Relaxed structures: CuAsO2

In CuAsO2, a fraction x of the Cu atoms was replaced by Ag. Every composition used one cell of 8 atoms with 2 of these sites, and the atoms and the lattice relaxed.

CuAsO2 (C2), relaxed in PBEsol (VASP):
{"group": "C2", "cell": {"a": 8.509, "b": 4.855, "c": 6.104, "beta": 110.88}, "sites": [["As", "4c", 0.1438, 0.9915, 0.8195], ["Cu", "4c", 0.1379, 0.9968, 0.3251], ["O", "4c", 0.2413, 0.3758, 0.3461], ["O", "4c", 0.2418, 0.3382, 0.8893]]}

CuAgAs2O4 (P1), relaxed in PBEsol (VASP):
8
Lattice="4.437 -2.3145 0.0319 4.4402 2.2938 -0.0098 -2.2738 -0.0434 6.032" pbc="T T T"
O 2.21 -0.667 0.621
As 7.08 -0.106 1.025
Ag 0.355 -0.239 2.001
O 5.754 -0.396 2.109
Cu 6.259 -0.121 4.046
O 0.942 -0.574 4.125
As -0.526 -0.167 4.949
O 4.337 -0.73 5.364

AgAsO2 (C2), relaxed in r2SCAN (VASP):
{"group": "C2", "cell": {"a": 9.36, "b": 4.503, "c": 6.751, "beta": 110.68}, "sites": [["Ag", "4c", 0.114, 0.9242, 0.3279], ["As", "4c", 0.165, 0.983, 0.8322], ["O", "4c", 0.2128, 0.3676, 0.903], ["O", "4c", 0.2249, 0.4276, 0.3201]]}
